Relaxed structures: PdAg2

The outermost plane of Ag on both faces of a (001) film of PdAg2 was replaced by Li, Cu or Au. The film has 6 atoms in its cell. They relaxed, at the in-plane lattice that an earlier step gave it.

A (001) film of PdAg2, about 9 Å thick ({110} on the underlying cubic axes), relaxed in PBE (GPAW):
6
Lattice="4.0307 0 0 0 2.9029 0 0 0 20.1719" pbc="T T F"
Ag 0 0 6.545
Pd 2.015 1.451 7.911
Ag 0 0 9.355
Ag 2.015 1.451 10.817
Pd 0 0 12.26
Ag 2.015 1.451 13.627

A (001) film of PdAg2, about 9 Å thick ({110} on the underlying cubic axes), with Li for the outermost Ag, relaxed in PBE (GPAW):
6
Lattice="4.0307 0 0 0 2.9029 0 0 0 20.0814" pbc="T T F"
Li 0 0 6.697
Pd 2.015 1.451 7.867
Ag 0 0 9.3
Ag 2.015 1.451 10.781
Pd 0 0 12.214
Li 2.015 1.451 13.385

A (001) film of PdAg2, about 9 Å thick ({110} on the underlying cubic axes), with Cu for the outermost Ag, relaxed in PBE (GPAW):
6
Lattice="4.0307 0 0 0 2.9029 0 0 0 20.0814" pbc="T T F"
Cu 0 0 6.792
Pd 2.015 1.451 7.768
Ag 0 0 9.346
Ag 2.015 1.451 10.735
Pd 0 0 12.313
Cu 2.015 1.451 13.289

A (001) film of PdAg2, about 9 Å thick ({110} on the underlying cubic axes), with Au for the outermost Ag, relaxed in PBE (GPAW):
6
Lattice="4.0307 0 0 0 2.9029 0 0 0 20.0814" pbc="T T F"
Au 0 0 6.502
Pd 2.015 1.451 7.848
Ag 0 0 9.319
Ag 2.015 1.451 10.762
Pd 0 0 12.233
Au 2.015 1.451 13.579
